Relaxed structures: PtCuAl4

In PtCuAl4, every Cu atom was replaced by Co or Ni. Each began in the structure of PtCuAl4, and the atoms and the lattice relaxed within its symmetry.

PtCuAl4 (I422), relaxed in RPBE (SIESTA):
{"group": "I422", "cell": {"a": 6.157, "c": 5.055}, "sites": [["Al", "8j", 0.1557, 0.3443, 0.25], ["Cu", "2a", 0, 0, 0], ["Pt", "2b", 0, 0, 0.5]]}

PtCoAl4 (I422), relaxed in PBE (Quantum ESPRESSO):
{"group": "I422", "cell": {"a": 5.939, "c": 5.2}, "sites": [["Al", "8j", 0.1724, 0.3276, 0.25], ["Co", "2a", 0, 0, 0], ["Pt", "2b", 0, 0, 0.5]]}

PtCoAl4 (I422), relaxed in RPBE (SIESTA):
{"group": "I422", "cell": {"a": 5.971, "c": 5.221}, "sites": [["Al", "8j", 0.1709, 0.3291, 0.25], ["Co", "2a", 0, 0, 0], ["Pt", "2b", 0, 0, 0.5]]}

PtNiAl4 (I422), relaxed in PBE (Quantum ESPRESSO):
{"group": "I422", "cell": {"a": 6.025, "c": 5.053}, "sites": [["Al", "8j", 0.1623, 0.3377, 0.25], ["Ni", "2a", 0, 0, 0], ["Pt", "2b", 0, 0, 0.5]]}

PtNiAl4 (I422), relaxed in RPBE (SIESTA):
{"group": "I422", "cell": {"a": 6.048, "c": 5.083}, "sites": [["Al", "8j", 0.1619, 0.3381, 0.25], ["Ni", "2a", 0, 0, 0], ["Pt", "2b", 0, 0, 0.5]]}
